Relaxed structures: PbZnSe2

In PbZnSe2, every Pb atom was replaced by Mg, Cd, Sn or Hg. Each began in the structure of PbZnSe2, and the atoms and the lattice relaxed within its symmetry.

HgZnSe2 (R-3m), held on the lattice of PbZnSe2, relaxed in PBE (VASP):
{"group": "R-3m", "cell": {"a": 4.067, "c": 20.354}, "sites": [["Hg", "3b", 0, 0, 0.5], ["Se", "6c", 0, 0, 0.2599], ["Zn", "3a", 0, 0, 0]]}
